Computed properties of Al8P5As3 (Pm)

Al8P5As3 was modelled from Ga8P5As3 (Pm; itself made from GaP by substitution) by replacing Ga by Al.

How was it computed?
PBE: plane-wave DFT (VASP), gave the structure
HSE06@PBE: hybrid DFT (GPAW), at the PBE geometry
SevenNet-0+D3(BJ): machine-learned potential, relaxed for itself

Computing times, on virtual CPUs of a shared server
Method | k-points | One run
PBE (VASP) | 4×3×4 | not given
HSE06@PBE (GPAW) | 2×2×2 | 2.3 min on 2 CPUs
SevenNet-0+D3(BJ) | n/a | under 1 s on 1 CPU
One run is the wall time to compute the 16-atom cell from scratch, at fixed geometry with those k-points, plus any analysis of its bands, orbitals and charges, which differs between methods.

The formation energy's elemental references include orthorhombic P.

Where are the atoms?
The crystal is monoclinic (Pm). Its primitive cell in POSCAR format:
Al8P5As3
1.0
6.4743 0 0
0 7.8928 0
0 0 6.8298
P Al As
5 8 3
Direct
0.6262 0.5 0.6637
0.1238 0.5 0.3327
0.6238 0.2525 0.1702
0.1246 0 0.3285
0.6238 0.7475 0.1702
0.5094 0.2565 0.8374
0.0087 0 0.6587
0.5094 0.7435 0.8374
0.9953 0.5 0.659
0.4959 0.5 0.3355
0.9948 0.2507 0.174
0.4953 0 0.3237
0.9948 0.7493 0.174
0.1274 0.2521 0.8355
0.6272 0 0.6638
0.1274 0.7479 0.8355

What does the calculation predict?
Band gap (eV): PBE gives 1.74, HSE06@PBE gives 2.44
Formation energy (eV/atom): PBE gives −0.567, SevenNet-0+D3(BJ) gives −0.528
Volume per atom (Å³): PBE gives 21.81, SevenNet-0+D3(BJ) gives 21.17
Bulk modulus (GPa): SevenNet-0+D3(BJ) gives 89

In PBE the gap is direct; the valence edge is mainly As p and P p. Local-orbital PBE in the program CP2K has no result, as it failed a test of convergence.

What is known of its stability?
At 0 K, SevenNet-0+D3(BJ) finds no imaginary vibration in a supercell of 64 atoms.